Relaxed structures: ZnPS3

Sheets with different numbers of (001) layers were taken from layered ZnPS3, stacked as in the bulk. Indices refer to the conventional cell of the ordered crystal (P-1). Each sheet stands free in vacuum, and its atoms and in-plane lattice relaxed.

ZnPS3 (P-1), relaxed in HSE06+D3 (VASP):
{"group": "P-1", "cell": {"a": 5.969, "b": 6.09, "c": 7.366, "alpha": 99.46, "beta": 104.51, "gamma": 118.37}, "sites": [["P", "2i", 0.4622, 0.9333, 0.339], ["S", "2i", 0.0876, 0.8533, 0.1951], ["S", "2i", 0.2524, 0.7726, 0.7206], ["S", "2i", 0.4965, 0.6116, 0.2961], ["Zn", "2i", 0.1611, 0.2547, 0.377]]}

ZnPS3 (P-1), relaxed in rVV10 (our DFT code):
{"group": "P-1", "cell": {"a": 6.041, "b": 6.143, "c": 7.282, "alpha": 99.6, "beta": 104.75, "gamma": 118.66}, "sites": [["P", "2i", 0.461, 0.9302, 0.3324], ["S", "2i", 0.0795, 0.8428, 0.1833], ["S", "2i", 0.2524, 0.7706, 0.7297], ["S", "2i", 0.4994, 0.3923, 0.7097], ["Zn", "2i", 0.1568, 0.2495, 0.3679]]}

ZnPS3 (P-1), relaxed in r2SCAN+D3(BJ) (our DFT code):
{"group": "P-1", "cell": {"a": 5.956, "b": 6.067, "c": 7.215, "alpha": 99.92, "beta": 104.16, "gamma": 118.52}, "sites": [["P", "2i", 0.462, 0.9316, 0.3345], ["S", "2i", 0.0846, 0.8499, 0.1889], ["S", "2i", 0.248, 0.7717, 0.7254], ["S", "2i", 0.496, 0.6059, 0.291], ["Zn", "2i", 0.1628, 0.2542, 0.377]]}

A sheet of ZnPS3 (P-1), 1 layer, relaxed in HSE06+D3 (VASP):
10
Lattice="6.1133 0.0253 0 -2.8614 5.2432 0 0 0 17.1942" pbc="T T F"
S 1.88 5.199 6.532
S -1.111 3.161 7.101
S 1.961 1.784 7.218
P 3.97 1.508 7.511
Zn -2.237 5.053 7.792
Zn 1.412 2.698 9.402
P 4.179 1.025 9.683
S 0.075 0.724 9.976
S 0.286 4.59 10.093
S 3.408 2.577 10.662

A sheet of ZnPS3 (P-1), 1 layer, relaxed in rVV10 (our DFT code):
10
Lattice="6.1648 0.0086 0 -2.9 5.2882 0 0 0 17.1942" pbc="T T F"
S 1.866 5.212 6.494
S -1.106 3.208 7.063
S 1.947 1.821 7.2
P 3.995 1.514 7.485
Zn -2.275 5.092 7.758
Zn 1.422 2.716 9.436
P 4.216 1.014 9.709
S 0.1 0.699 9.995
S 0.252 4.6 10.132
S 3.446 2.605 10.7

A sheet of ZnPS3 (P-1), 1 layer, relaxed in r2SCAN+D3(BJ) (our DFT code):
10
Lattice="6.095 0.0166 0 -2.8601 5.2234 0 0 0 17.1942" pbc="T T F"
S 1.886 5.15 6.543
S -1.104 3.169 7.102
S 1.938 1.761 7.209
P 3.962 1.493 7.505
Zn -2.237 5.029 7.825
Zn 1.403 2.688 9.369
P 4.16 1.017 9.689
S 0.089 0.732 9.985
S 0.271 4.548 10.092
S 3.375 2.584 10.651

A sheet of ZnPS3 (P-1), 2 layers, relaxed in HSE06+D3 (VASP):
20
Lattice="6.1025 0.0235 0 -2.8578 5.2423 0 0 0 23.8189" pbc="T T F"
S 1.877 5.183 6.451
S -1.103 3.148 7.017
S 1.957 1.775 7.145
P 3.967 1.496 7.429
Zn -2.228 5.038 7.711
Zn 1.404 2.684 9.337
P 4.177 1.011 9.598
S 0.08 0.702 9.897
S 0.274 4.584 10.001
S 3.415 2.575 10.569
S 0.649 2.437 13.25
S 3.79 0.429 13.818
S -2.118 4.286 13.922
P -0.112 4.001 14.221
Zn 2.66 2.328 14.482
Zn -2.668 5.194 16.108
P 0.097 3.516 16.39
S 2.107 3.238 16.674
S -0.936 1.841 16.802
S -0.671 5.072 17.367

A sheet of ZnPS3 (P-1), 2 layers, relaxed in rVV10 (our DFT code):
20
Lattice="6.1519 0.0047 0 -2.8972 5.2936 0 0 0 23.8189" pbc="T T F"
S 1.87 5.193 6.486
S -1.085 3.189 7.05
S 1.953 1.804 7.204
P 4.002 1.493 7.475
Zn -2.255 5.073 7.746
Zn 1.423 2.689 9.457
P 4.225 0.987 9.698
S 0.117 0.66 9.993
S 0.246 4.588 10.11
S 3.47 2.593 10.685
S 0.612 2.448 13.134
S 3.835 0.453 13.709
S -2.187 4.376 13.826
P -0.143 4.054 14.12
Zn 2.658 2.351 14.361
Zn -2.712 5.257 16.073
P 0.079 3.547 16.344
S 2.128 3.237 16.615
S -0.986 1.847 16.769
S -0.685 5.141 17.333

A sheet of ZnPS3 (P-1), 2 layers, relaxed in r2SCAN+D3(BJ) (our DFT code):
20
Lattice="6.0825 0.0132 0 -2.8572 5.2264 0 0 0 23.8189" pbc="T T F"
S 1.888 5.127 6.551
S -1.086 3.147 7.111
S 1.943 1.743 7.235
P 3.967 1.469 7.515
Zn -2.221 5.006 7.828
Zn 1.405 2.654 9.412
P 4.168 0.984 9.696
S 0.104 0.686 9.998
S 0.265 4.527 10.09
S 3.399 2.563 10.655
S 0.644 2.423 13.164
S 3.777 0.458 13.729
S -2.144 4.287 13.821
P -0.126 4.002 14.123
Zn 2.637 2.332 14.407
Zn -2.677 5.193 15.991
P 0.076 3.517 16.304
S 2.1 3.242 16.584
S -0.954 1.826 16.708
S -0.703 5.085 17.268
